Relaxed structures: Sn2S3Se

Sheets with different numbers of (001) layers were taken from layered Sn2S3Se, stacked as in the bulk. Indices refer to the conventional cell of the ordered crystal (Pmc21). On the hexagonal axes of the simpler crystal in which S and Se aren't told apart, (001) is of the type {0001}. Each sheet stands free in vacuum, and its atoms and in-plane lattice relaxed.

Sn2S3Se (Pmc21), relaxed in PBE+D3(BJ) (VASP):
{"group": "Pmc2_1", "cell": {"a": 3.71, "b": 6.416, "c": 11.818}, "sites": [["S", "2a", 0, 0.0003, 0.9987], ["S", "2a", 0, 0.3344, 0.7467], ["S", "2b", 0.5, 0.4995, 0.9978], ["Se", "2b", 0.5, 0.167, 0.2606], ["Sn", "2a", 0, 0.3348, 0.1226], ["Sn", "2b", 0.5, 0.1687, 0.6235]]}

A sheet of Sn2S3Se (Pmc21), 1 layer, relaxed in PBE+D3(BJ) (VASP):
6
Lattice="3.7052 0 0 0 6.4078 0 0 0 16.1055" pbc="T T F"
S 1.853 3.207 6.498
S 0 6.406 6.506
Sn 1.853 1.079 7.978
Sn 0 4.263 7.974
S 0 2.142 9.443
Se 1.853 5.339 9.616

A sheet of Sn2S3Se (Pmc21), 2 layers, relaxed in PBE+D3(BJ) (VASP):
12
Lattice="3.7069 0 0 0 6.411 0 0 0 22.0169" pbc="T T F"
S 0 0.001 6.491
S 1.853 3.204 6.482
Sn 1.853 1.08 7.966
Sn 0 4.264 7.954
S 0 2.145 9.429
Se 1.853 5.339 9.592
S 0 0.006 12.436
S 1.853 3.199 12.427
Sn 0 2.147 13.904
Sn 1.853 5.331 13.906
S 0 4.27 15.369
Se 1.853 1.069 15.543
